Relaxed structures: Sn3Si5

One point defect at a time was put into Sn3Si5: Si vacancy (site 3 of 3); Sn vacancy (next to 3 Si and 1 Sn). The perfect cell has 32 atoms. Its lattice was held, and the atoms relaxed.

A neutral Si vacancy (site 3 of 3) in Sn3Si5 (Cmm2), 32-atom cell, relaxed in r2SCAN (VASP):
{"group": "Fmm2", "cell": {"a": 16.432, "b": 16.593, "c": 11.788}, "sites": [["Si", "4a", 0, 0, 0.1343], ["Si", "8b", 0.25, 0.25, 0.1389], ["Si", "8c", 0, 0.1092, 0.7655], ["Si", "8c", 0, 0.1233, 0.2476], ["Si", "16e", 0.1244, 0.1257, 0.8692], ["Si", "16e", 0.1247, 0.1237, 0.357], ["Si", "16e", 0.2466, 0.1302, 0.7547], ["Sn", "8c", 0, 0.2381, 0.6409], ["Sn", "8d", 0.0926, 0, 0.4871], ["Sn", "8d", 0.1293, 0, 0.9995], ["Sn", "8d", 0.23, 0, 0.6342], ["Sn", "16e", 0.1296, 0.2461, 0.4944]]}

A neutral Si vacancy (site 3 of 3) in Sn3Si5 (Cmm2), 32-atom cell, relaxed in PBEsol (GPAW):
{"group": "Fmm2", "cell": {"a": 16.372, "b": 16.555, "c": 11.747}, "sites": [["Si", "4a", 0, 0, 0.1343], ["Si", "8b", 0.25, 0.25, 0.1373], ["Si", "8c", 0, 0.0992, 0.7628], ["Si", "8c", 0, 0.1249, 0.2469], ["Si", "16e", 0.1233, 0.1249, 0.8692], ["Si", "16e", 0.1249, 0.1238, 0.3566], ["Si", "16e", 0.2458, 0.1305, 0.755], ["Sn", "8c", 0, 0.2333, 0.644], ["Sn", "8d", 0.0919, 0, 0.4869], ["Sn", "8d", 0.1307, 0, 0.0012], ["Sn", "8d", 0.2284, 0, 0.6353], ["Sn", "16e", 0.1281, 0.2462, 0.4943]]}

A neutral Sn vacancy (next to 3 Si and 1 Sn) in Sn3Si5 (Cmm2), 32-atom cell, relaxed in r2SCAN (VASP):
31
Lattice="0 8.2159 -5.8939 0 8.2159 5.8939 8.2965 0 -5.8939" pbc="T T T"
Si 4.148 8.031 -7.318
Si 8.234 4.091 -7.215
Si 2.225 8.24 -5.892
Si 6.071 8.24 -5.892
Si 6.296 12.328 -5.917
Si 6.275 4.068 -5.806
Si 2.114 6.214 -4.574
Si 6.183 6.214 -4.574
Si 2.546 10.327 -4.645
Si 5.75 10.327 -4.645
Si 6.209 14.32 -4.552
Si 6.375 2.071 -4.442
Sn 4.148 1.968 -2.996
Sn 0.009 6.08 -3.019
Sn 8.287 6.08 -3.019
Sn 4.148 6.637 -2.99
Sn 0.348 10.365 -3.043
Sn 7.948 10.365 -3.043
Sn 4.148 14.057 -2.985
Sn 4.148 4.304 -1.454
Sn 4.148 11.609 -1.364
Sn 0.042 8.252 -1.309
Sn 8.255 8.252 -1.309
Si 0.062 12.307 -1.321
Si 4.148 8.675 -1.163
Si 2.001 4.112 -0.023
Si 2.021 12.284 0.088
Si 2.165 8.253 0.173
Si 6.131 8.253 0.173
Si 2.087 6.105 1.342
Si 1.922 10.287 1.451

A neutral Sn vacancy (next to 3 Si and 1 Sn) in Sn3Si5 (Cmm2), 32-atom cell, relaxed in PBEsol (GPAW):
31
Lattice="0 8.186 -5.8736 0 8.186 5.8736 8.2773 0 -5.8736" pbc="T T T"
Si 4.139 7.988 -7.304
Si 8.214 4.06 -7.182
Si 2.229 8.224 -5.87
Si 6.048 8.224 -5.87
Si 6.27 12.267 -5.893
Si 6.25 4.053 -5.787
Si 2.108 6.196 -4.561
Si 6.17 6.196 -4.561
Si 2.65 10.293 -4.607
Si 5.628 10.293 -4.607
Si 6.198 14.259 -4.536
Si 6.376 2.065 -4.419
Sn 0.399 10.333 -3.057
Sn 7.878 10.333 -3.057
Sn 4.139 1.96 -2.987
Sn 0.013 6.057 -3
Sn 8.264 6.057 -3
Sn 4.139 6.642 -2.988
Sn 4.139 13.986 -2.976
Sn 4.139 4.307 -1.463
Sn 4.139 11.534 -1.378
Sn 0.038 8.24 -1.304
Sn 8.24 8.24 -1.304
Si 0.063 12.246 -1.308
Si 4.139 8.657 -1.164
Si 2.007 4.081 -0.019
Si 2.028 12.239 0.086
Si 2.159 8.222 0.175
Si 6.118 8.222 0.175
Si 2.079 6.073 1.338
Si 1.901 10.251 1.455
